Relaxed structures: In2NbVO8

In In2NbVO8, a fraction x of the V atoms was replaced by P. Every composition used one cell of 24 atoms with 2 of these sites, and the atoms and the lattice relaxed.

In2NbVO8 (Amm2), relaxed in HSE06 (VASP):
{"group": "Amm2", "cell": {"a": 6.68, "b": 5.872, "c": 8.723}, "sites": [["In", "4c", 0.2547, 0, 0.9996], ["Nb", "2a", 0, 0, 0.6431], ["O", "4c", 0.2176, 0, 0.7614], ["O", "4c", 0.3006, 0, 0.2445], ["O", "4d", 0, 0.2319, 0.0235], ["O", "4e", 0.5, 0.2492, 0.971], ["V", "2b", 0.5, 0, 0.3568]]}

In2NbVO8 (Amm2), relaxed in PBEsol (VASP):
{"group": "Amm2", "cell": {"a": 6.65, "b": 5.893, "c": 8.669}, "sites": [["In", "4c", 0.2547, 0, 0.9999], ["Nb", "2a", 0, 0, 0.6407], ["O", "4c", 0.2215, 0, 0.7591], ["O", "4c", 0.2969, 0, 0.2464], ["O", "4d", 0, 0.2318, 0.0198], ["O", "4e", 0.5, 0.2485, 0.9746], ["V", "2b", 0.5, 0, 0.3595]]}

In2NbVO8 (Amm2), relaxed in r2SCAN (VASP):
{"group": "Amm2", "cell": {"a": 6.659, "b": 5.907, "c": 8.654}, "sites": [["In", "4c", 0.2546, 0, 0.9999], ["Nb", "2a", 0, 0, 0.64], ["O", "4c", 0.2214, 0, 0.7586], ["O", "4c", 0.2966, 0, 0.2469], ["O", "4d", 0, 0.2315, 0.0195], ["O", "4e", 0.5, 0.2488, 0.975], ["V", "2b", 0.5, 0, 0.3601]]}

In4Nb2VPO16 (Imm2), relaxed in PBEsol (VASP):
{"group": "Imm2", "cell": {"a": 5.798, "b": 13.397, "c": 8.511}, "sites": [["In", "4d", 0, 0.1217, 0.0117], ["In", "4d", 0, 0.3777, 0.9931], ["Nb", "4d", 0, 0.2482, 0.6425], ["O", "4c", 0.2241, 0, 0.4662], ["O", "4c", 0.2499, 0, 0.9757], ["O", "4d", 0, 0.0964, 0.2593], ["O", "4d", 0, 0.1398, 0.7657], ["O", "4d", 0, 0.3633, 0.7527], ["O", "4d", 0, 0.3994, 0.2393], ["O", "8e", 0.2305, 0.2506, 0.0187], ["P", "2a", 0, 0, 0.3565], ["V", "2b", 0, 0.5, 0.3561]]}

In4Nb2VPO16 (Imm2), relaxed in r2SCAN (VASP):
{"group": "Imm2", "cell": {"a": 5.813, "b": 13.407, "c": 8.488}, "sites": [["In", "4d", 0, 0.1217, 0.012], ["In", "4d", 0, 0.378, 0.993], ["Nb", "4d", 0, 0.2479, 0.6415], ["O", "4c", 0.2229, 0, 0.4659], ["O", "4c", 0.2498, 0.5, 0.4767], ["O", "4d", 0, 0.0954, 0.26], ["O", "4d", 0, 0.1393, 0.7651], ["O", "4d", 0, 0.363, 0.7519], ["O", "4d", 0, 0.3994, 0.24], ["O", "8e", 0.2301, 0.2508, 0.0182], ["P", "2a", 0, 0, 0.3576], ["V", "2b", 0, 0.5, 0.3574]]}

In2NbPO8 (Amm2), relaxed in HSE06 (VASP):
{"group": "Amm2", "cell": {"a": 6.773, "b": 5.717, "c": 8.368}, "sites": [["In", "4c", 0.2423, 0, 0.9949], ["Nb", "2b", 0.5, 0, 0.3544], ["O", "4c", 0.1858, 0, 0.7495], ["O", "4c", 0.2781, 0, 0.2386], ["O", "4d", 0, 0.2234, 0.5375], ["O", "4e", 0.5, 0.2291, 0.9787], ["P", "2a", 0, 0, 0.6469]]}

In2NbPO8 (Amm2), relaxed in PBEsol (VASP):
{"group": "Amm2", "cell": {"a": 6.741, "b": 5.723, "c": 8.323}, "sites": [["In", "4c", 0.2417, 0, 0.9952], ["Nb", "2b", 0.5, 0, 0.3563], ["O", "4c", 0.1901, 0, 0.7467], ["O", "4c", 0.2734, 0, 0.2417], ["O", "4d", 0, 0.2247, 0.5329], ["O", "4e", 0.5, 0.2291, 0.983], ["P", "2a", 0, 0, 0.6448]]}

In2NbPO8 (Amm2), relaxed in r2SCAN (VASP):
{"group": "Amm2", "cell": {"a": 6.747, "b": 5.732, "c": 8.293}, "sites": [["In", "4c", 0.2413, 0, 0.995], ["Nb", "2b", 0.5, 0, 0.3572], ["O", "4c", 0.188, 0, 0.7458], ["O", "4c", 0.2731, 0, 0.2425], ["O", "4d", 0, 0.2236, 0.5328], ["O", "4e", 0.5, 0.2286, 0.9835], ["P", "2a", 0, 0, 0.6434]]}
